Relaxed structures: Ti4SiN2

In Ti4SiN2, a fraction x of the N atoms was replaced by C. Every composition used one cell of 14 atoms with 4 of these sites, and the atoms and the lattice relaxed.

Ti4SiN2 (Cmcm), relaxed in PBEsol (VASP):
{"group": "Cmcm", "cell": {"a": 3.124, "b": 10.048, "c": 10.574}, "sites": [["N", "8f", 0, 0.3657, 0.5615], ["Si", "4c", 0, 0.1102, 0.75], ["Ti", "4a", 0, 0, 0], ["Ti", "4c", 0, 0.4179, 0.75], ["Ti", "8f", 0, 0.2619, 0.105]]}

Ti4SiN2 (Cmcm), relaxed in LDA (our DFT code):
{"group": "Cmcm", "cell": {"a": 3.096, "b": 9.959, "c": 10.49}, "sites": [["N", "8f", 0, 0.366, 0.5614], ["Si", "4c", 0, 0.1104, 0.75], ["Ti", "4a", 0, 0, 0], ["Ti", "4c", 0, 0.4181, 0.75], ["Ti", "8f", 0, 0.2615, 0.1049]]}

Ti4SiN2 (Cmcm), relaxed in HSE06 (our DFT code):
{"group": "Cmcm", "cell": {"a": 3.137, "b": 10.059, "c": 10.556}, "sites": [["N", "8f", 0, 0.3647, 0.5619], ["Si", "4c", 0, 0.1075, 0.75], ["Ti", "4a", 0, 0, 0], ["Ti", "4c", 0, 0.4174, 0.75], ["Ti", "8f", 0, 0.2634, 0.1057]]}

Ti4SiN2 (Cmcm), relaxed in HSEsol (our DFT code):
{"group": "Cmcm", "cell": {"a": 3.116, "b": 9.984, "c": 10.493}, "sites": [["N", "8f", 0, 0.3651, 0.5618], ["Si", "4c", 0, 0.1083, 0.75], ["Ti", "4a", 0, 0, 0], ["Ti", "4c", 0, 0.4177, 0.75], ["Ti", "8f", 0, 0.2627, 0.1054]]}

Ti8Si2CN3 (Cm), relaxed in PBEsol (VASP):
{"group": "Cm", "cell": {"a": 10.113, "b": 3.115, "c": 10.655, "beta": 90.22}, "sites": [["C", "2a", 0.3661, 0, 0.0609], ["N", "2a", 0.1339, 0.5, 0.5619], ["N", "2a", 0.1356, 0.5, 0.9373], ["N", "2a", 0.3653, 0, 0.4399], ["Si", "2a", 0.1109, 0, 0.2503], ["Si", "2a", 0.3908, 0.5, 0.7495], ["Ti", "2a", 0.0003, 0, 0.9979], ["Ti", "2a", 0.0821, 0.5, 0.7486], ["Ti", "2a", 0.2366, 0.5, 0.105], ["Ti", "2a", 0.2374, 0.5, 0.3969], ["Ti", "2a", 0.2617, 0, 0.605], ["Ti", "2a", 0.262, 0, 0.8924], ["Ti", "2a", 0.4179, 0, 0.253], ["Ti", "2a", 0.4995, 0.5, 0.5013]]}

Ti8Si2CN3 (Cm), relaxed in LDA (our DFT code):
{"group": "Cm", "cell": {"a": 10.026, "b": 3.086, "c": 10.573, "beta": 90.26}, "sites": [["C", "2a", 0.3662, 0, 0.0609], ["N", "2a", 0.1337, 0.5, 0.5618], ["N", "2a", 0.1353, 0.5, 0.9373], ["N", "2a", 0.3656, 0, 0.44], ["Si", "2a", 0.1109, 0, 0.2503], ["Si", "2a", 0.3907, 0.5, 0.7497], ["Ti", "2a", 0.0005, 0, 0.9976], ["Ti", "2a", 0.0822, 0.5, 0.7485], ["Ti", "2a", 0.2366, 0.5, 0.105], ["Ti", "2a", 0.2378, 0.5, 0.397], ["Ti", "2a", 0.2615, 0, 0.6048], ["Ti", "2a", 0.2615, 0, 0.8924], ["Ti", "2a", 0.418, 0, 0.2532], ["Ti", "2a", 0.4996, 0.5, 0.5014]]}

Ti8Si2CN3 (Cm), relaxed in HSE06 (our DFT code):
{"group": "Cm", "cell": {"a": 10.117, "b": 3.137, "c": 10.627, "beta": 90.11}, "sites": [["C", "2a", 0.3653, 0, 0.0611], ["N", "2a", 0.1347, 0.5, 0.5625], ["N", "2a", 0.1367, 0.5, 0.9367], ["N", "2a", 0.3644, 0, 0.4395], ["Si", "2a", 0.109, 0, 0.2509], ["Si", "2a", 0.3933, 0.5, 0.7491], ["Ti", "2a", 0.0816, 0.5, 0.7484], ["Ti", "2a", 0.2364, 0.5, 0.3964], ["Ti", "2a", 0.2365, 0.5, 0.1054], ["Ti", "2a", 0.2625, 0, 0.8917], ["Ti", "2a", 0.2625, 0, 0.6057], ["Ti", "2a", 0.4182, 0, 0.2533], ["Ti", "2a", 0.4994, 0.5, 0.5013], ["Ti", "2a", 0.4996, 0.5, 0.9981]]}

Ti8Si2CN3 (Cm), relaxed in HSEsol (our DFT code):
{"group": "Cm", "cell": {"a": 10.042, "b": 3.114, "c": 10.571, "beta": 90.15}, "sites": [["C", "2a", 0.3655, 0, 0.0611], ["N", "2a", 0.1344, 0.5, 0.5624], ["N", "2a", 0.1364, 0.5, 0.9368], ["N", "2a", 0.3647, 0, 0.4396], ["Si", "2a", 0.1096, 0, 0.2507], ["Si", "2a", 0.3927, 0.5, 0.7492], ["Ti", "2a", 0.0818, 0.5, 0.7484], ["Ti", "2a", 0.2365, 0.5, 0.1052], ["Ti", "2a", 0.2367, 0.5, 0.3966], ["Ti", "2a", 0.262, 0, 0.6055], ["Ti", "2a", 0.2622, 0, 0.8918], ["Ti", "2a", 0.4181, 0, 0.2535], ["Ti", "2a", 0.4994, 0.5, 0.5013], ["Ti", "2a", 0.5, 0.5, 0.9979]]}

Ti4SiCN (Cmc21), relaxed in PBEsol (VASP):
{"group": "Cmc2_1", "cell": {"a": 3.103, "b": 10.182, "c": 10.742}, "sites": [["C", "4a", 0, 0.3664, 0.9388], ["N", "4a", 0, 0.3638, 0.5613], ["Si", "4a", 0, 0.1097, 0.7501], ["Ti", "4a", 0, 0.0008, 0.0007], ["Ti", "4a", 0, 0.2629, 0.1057], ["Ti", "4a", 0, 0.2633, 0.395], ["Ti", "4a", 0, 0.4174, 0.7484]]}

Ti4SiCN (Cmc21), relaxed in LDA (our DFT code):
{"group": "Cmc2_1", "cell": {"a": 3.077, "b": 10.093, "c": 10.656}, "sites": [["C", "4a", 0, 0.3665, 0.9389], ["N", "4a", 0, 0.364, 0.5612], ["Si", "4a", 0, 0.1097, 0.75], ["Ti", "4a", 0, 0.0011, 0.0009], ["Ti", "4a", 0, 0.2625, 0.1057], ["Ti", "4a", 0, 0.2633, 0.3951], ["Ti", "4a", 0, 0.4176, 0.7483]]}

Ti4SiCN (Cmc21), relaxed in HSE06 (our DFT code):
{"group": "Cmc2_1", "cell": {"a": 3.125, "b": 10.191, "c": 10.713}, "sites": [["C", "4a", 0, 0.3657, 0.9386], ["N", "4a", 0, 0.363, 0.5618], ["Si", "4a", 0, 0.1083, 0.75], ["Ti", "4a", 0, 0.0001, 0.0004], ["Ti", "4a", 0, 0.2631, 0.1062], ["Ti", "4a", 0, 0.2631, 0.3947], ["Ti", "4a", 0, 0.4186, 0.7484]]}

Ti4SiCN (Cmc21), relaxed in HSEsol (our DFT code):
{"group": "Cmc2_1", "cell": {"a": 3.099, "b": 10.123, "c": 10.661}, "sites": [["C", "4a", 0, 0.3659, 0.9385], ["N", "4a", 0, 0.3632, 0.5617], ["Si", "4a", 0, 0.1087, 0.75], ["Ti", "4a", 0, 0.0004, 0.0006], ["Ti", "4a", 0, 0.263, 0.106], ["Ti", "4a", 0, 0.2633, 0.3948], ["Ti", "4a", 0, 0.4183, 0.7483]]}

Ti8Si2C3N (Cm), relaxed in PBEsol (VASP):
{"group": "Cm", "cell": {"a": 10.242, "b": 3.106, "c": 10.803, "beta": 90.15}, "sites": [["C", "2a", 0.1341, 0.5, 0.4377], ["C", "2a", 0.3652, 0, 0.5606], ["C", "2a", 0.3659, 0, 0.9405], ["N", "2a", 0.1359, 0.5, 0.0614], ["Si", "2a", 0.1107, 0, 0.7504], ["Si", "2a", 0.3907, 0.5, 0.2496], ["Ti", "2a", 0.0002, 0, 0.0018], ["Ti", "2a", 0.0821, 0.5, 0.2473], ["Ti", "2a", 0.2367, 0.5, 0.8965], ["Ti", "2a", 0.2367, 0.5, 0.6055], ["Ti", "2a", 0.2619, 0, 0.1057], ["Ti", "2a", 0.2625, 0, 0.3929], ["Ti", "2a", 0.4179, 0, 0.7512], ["Ti", "2a", 0.4994, 0.5, 0.499]]}

Ti8Si2C3N (Cm), relaxed in LDA (our DFT code):
{"group": "Cm", "cell": {"a": 10.155, "b": 3.08, "c": 10.717, "beta": 90.18}, "sites": [["C", "2a", 0.134, 0.5, 0.4377], ["C", "2a", 0.3653, 0, 0.5606], ["C", "2a", 0.366, 0, 0.9406], ["N", "2a", 0.1357, 0.5, 0.0614], ["Si", "2a", 0.1107, 0, 0.7503], ["Si", "2a", 0.3908, 0.5, 0.2497], ["Ti", "2a", 0.0005, 0, 0.002], ["Ti", "2a", 0.082, 0.5, 0.2471], ["Ti", "2a", 0.2367, 0.5, 0.6055], ["Ti", "2a", 0.2367, 0.5, 0.8966], ["Ti", "2a", 0.2617, 0, 0.1058], ["Ti", "2a", 0.2625, 0, 0.3928], ["Ti", "2a", 0.418, 0, 0.7512], ["Ti", "2a", 0.4994, 0.5, 0.4989]]}

Ti8Si2C3N (Cm), relaxed in HSE06 (our DFT code):
{"group": "Cm", "cell": {"a": 10.276, "b": 3.117, "c": 10.788, "beta": 90.11}, "sites": [["C", "2a", 0.1349, 0.5, 0.4371], ["C", "2a", 0.3646, 0, 0.5607], ["C", "2a", 0.3652, 0, 0.9405], ["N", "2a", 0.1367, 0.5, 0.0622], ["Si", "2a", 0.1099, 0, 0.7506], ["Si", "2a", 0.3922, 0.5, 0.2492], ["Ti", "2a", 0.0811, 0.5, 0.2471], ["Ti", "2a", 0.2365, 0.5, 0.8967], ["Ti", "2a", 0.2366, 0.5, 0.6054], ["Ti", "2a", 0.2626, 0, 0.1064], ["Ti", "2a", 0.2628, 0, 0.3923], ["Ti", "2a", 0.4182, 0, 0.7513], ["Ti", "2a", 0.4992, 0.5, 0.0017], ["Ti", "2a", 0.4995, 0.5, 0.4989]]}

Ti8Si2C3N (Cm), relaxed in HSEsol (our DFT code):
{"group": "Cm", "cell": {"a": 10.205, "b": 3.093, "c": 10.735, "beta": 90.15}, "sites": [["C", "2a", 0.1347, 0.5, 0.4371], ["C", "2a", 0.3648, 0, 0.5608], ["C", "2a", 0.3654, 0, 0.9405], ["N", "2a", 0.1365, 0.5, 0.062], ["Si", "2a", 0.1101, 0, 0.7505], ["Si", "2a", 0.3918, 0.5, 0.2494], ["Ti", "2a", 0.0815, 0.5, 0.247], ["Ti", "2a", 0.2364, 0.5, 0.8966], ["Ti", "2a", 0.2365, 0.5, 0.6054], ["Ti", "2a", 0.2625, 0, 0.1062], ["Ti", "2a", 0.2628, 0, 0.3925], ["Ti", "2a", 0.418, 0, 0.7513], ["Ti", "2a", 0.4994, 0.5, 0.4989], ["Ti", "2a", 0.4997, 0.5, 0.0019]]}

Ti4SiC2 (Cmcm), relaxed in PBEsol (VASP):
{"group": "Cmcm", "cell": {"a": 3.116, "b": 10.292, "c": 10.849}, "sites": [["C", "8f", 0, 0.3654, 0.5607], ["Si", "4c", 0, 0.1104, 0.75], ["Ti", "4a", 0, 0, 0], ["Ti", "4c", 0, 0.4191, 0.75], ["Ti", "8f", 0, 0.2625, 0.1058]]}

Ti4SiC2 (Cmcm), relaxed in LDA (our DFT code):
{"group": "Cmcm", "cell": {"a": 3.091, "b": 10.206, "c": 10.76}, "sites": [["C", "8f", 0, 0.3654, 0.5606], ["Si", "4c", 0, 0.1103, 0.75], ["Ti", "4a", 0, 0, 0], ["Ti", "4c", 0, 0.4192, 0.75], ["Ti", "8f", 0, 0.2625, 0.1059]]}

Ti4SiC2 (Cmcm), relaxed in HSE06 (our DFT code):
{"group": "Cmcm", "cell": {"a": 3.119, "b": 10.341, "c": 10.853}, "sites": [["C", "8f", 0, 0.3648, 0.5608], ["Si", "4c", 0, 0.1095, 0.75], ["Ti", "4a", 0, 0, 0], ["Ti", "4c", 0, 0.4193, 0.75], ["Ti", "8f", 0, 0.2626, 0.1059]]}

Ti4SiC2 (Cmcm), relaxed in HSEsol (our DFT code):
{"group": "Cmcm", "cell": {"a": 3.098, "b": 10.269, "c": 10.792}, "sites": [["C", "8f", 0, 0.3649, 0.5608], ["Si", "4c", 0, 0.1096, 0.75], ["Ti", "4a", 0, 0, 0], ["Ti", "4c", 0, 0.4191, 0.75], ["Ti", "8f", 0, 0.2627, 0.106]]}
